Relaxed structures: InAl3O6

The Al and In atoms of InAl3O6 were arranged in different patterns on the sites that they share. All patterns used one cell of 20 atoms with 8 of these sites, and the atoms and the lattice relaxed.

InAl3O6 (R3), R3 order with 50% unlike pairs, relaxed in PBEsol (Quantum ESPRESSO):
{"group": "R3", "cell": {"a": 4.963, "c": 13.318}, "sites": [["Al", "3a", 0, 0, 0.347], ["Al", "3a", 0, 0, 0.649], ["Al", "3a", 0, 0, 0.8551], ["In", "3a", 0, 0, 0.1326], ["O", "9b", 0.0213, 0.6776, 0.9227], ["O", "9b", 0.0709, 0.3573, 0.416]]}

InAl3O6 (R32), R3 order with 38% unlike pairs, relaxed in PBEsol (Quantum ESPRESSO):
{"group": "R32", "cell": {"a": 4.964, "c": 26.811}, "sites": [["Al", "6c", 0, 0, 0.0491], ["Al", "6c", 0, 0, 0.1987], ["Al", "6c", 0, 0, 0.3015], ["In", "6c", 0, 0, 0.4436], ["O", "9d", 0, 0.692, 0], ["O", "9e", 0, 0.6685, 0.5], ["O", "18f", 0.0266, 0.3988, 0.414]]}

InAl3O6 (R-3), R3 order with 12% unlike pairs, relaxed in PBEsol (Quantum ESPRESSO):
{"group": "R-3", "cell": {"a": 4.943, "c": 27.076}, "sites": [["Al", "6c", 0, 0, 0.072], ["Al", "6c", 0, 0, 0.3234], ["Al", "6c", 0, 0, 0.4203], ["In", "6c", 0, 0, 0.1829], ["O", "18f", 0.0028, 0.3082, 0.3731], ["O", "18f", 0.0186, 0.6293, 0.7858]]}
